Computed properties of NbWAu8 (P4/m)

NbWAu8 was modelled from NbPd4 (I4/m) by making a 1 + 1 superlattice of Nb and W (001) planes, then replacing Pd by Au.

We optimised the atoms and lattice with plane-wave r2SCAN in VASP, keeping the symmetry. For comparison we relaxed it with PBEsol (VASP), the machine-learned potential MACE-MPA-0 and TM (VASP).

Computing times, on virtual CPUs of a shared Intel Xeon server
Method | k-points | One run
r2SCAN (VASP) | 9×5×5 | not given
PBEsol (VASP) | 9×5×5 | not given
TM (VASP) | 9×5×5 | not given
SCAN (VASP) | 9×5×5 | not given
MACE-MPA-0 | n/a | under 1 s on 1 CPU
PBEsol+DMFT (w2dynamics) | 8×6×6 | 15 min on 8 CPUs
One run is the wall time to compute the 10-atom cell from scratch, at fixed geometry with those k-points, plus any analysis of its bands, orbitals and charges, which differs between methods. DMFT's k-points and times are for primitive cells, which can have fewer atoms, and one run covers its bands and all the iterations of its loop.

Optical values are for the mean permittivity over polarisations, from direct transitions, broadened by 0.1 eV or more, and lack excitons, local fields and phonons. They have a k-mesh of their own (12×8×8), which can leave them a few per cent off. Free electrons have Gaussian fillings of 0.2 eV here, and an assumed damping of 0.1 eV. In tests on known metals, the reflectance of orange or red light was typically 5 points off, but up to 30 in coloured ones such as copper and gold. In tests on known crystals, the index and extinction at 193 nm were typically 0.1 off, and at times 0.6. TM is Tao and Mo's meta-GGA, which comes from an expansion of the density matrix. The density of states is a broadened average over interpolated bands, and can be 20% or more from the value at the Fermi level itself.

data_NbWAu8
_symmetry_space_group_name_H-M 'P4/m'
_symmetry_Int_Tables_number 83
_cell_length_a 6.394
_cell_length_b 6.394
_cell_length_c 4.215
_cell_angle_alpha 90
_cell_angle_beta 90
_cell_angle_gamma 90
loop_
_atom_site_label
_atom_site_fract_x
_atom_site_fract_y
_atom_site_fract_z
W1 0 0 0
Nb1 0.5 0.5 0.5
Au1 0.2047 0.3915 0
Au2 0.2946 0.1033 0.5

At 0 K, MACE-MPA-0 finds no imaginary vibration in a supercell of 80 atoms. In r2SCAN it is unstable against its elements.

Formation energy (eV/atom): r2SCAN gives 0.212, PBEsol gives 0.158, MACE-MPA-0 gives 0.176, TM gives 0.200
Volume per atom (Å³): r2SCAN gives 17.23, PBEsol gives 16.76, MACE-MPA-0 gives 17.51, TM gives 16.87
Reflectance at 589 nm (%): r2SCAN gives 51.0, PBEsol gives 51.4, TM gives 51.5
Refractive index at 589 nm: r2SCAN gives 3.54, PBEsol gives 3.80, TM gives 3.70
Extinction coefficient at 193 nm: r2SCAN gives 2.14, PBEsol gives 2.11, TM gives 2.10
Bulk modulus (GPa): MACE-MPA-0 gives 162
Density of states at E_F (states/eV per atom): r2SCAN gives 0.94, PBEsol gives 0.99, TM gives 1.00

It has no band gap in r2SCAN, and the states at the Fermi level are mainly W d, Au d and Nb d. Dynamical mean-field theory (PBEsol+DMFT in w2dynamics; U = 3 eV and J = 0.48 eV on Nb d) describes the paramagnet at 600 K. Such results depend on U and J. The paramagnet is a Fermi liquid. It has a mass enhancement of 1.2 and no large unscreened d moment.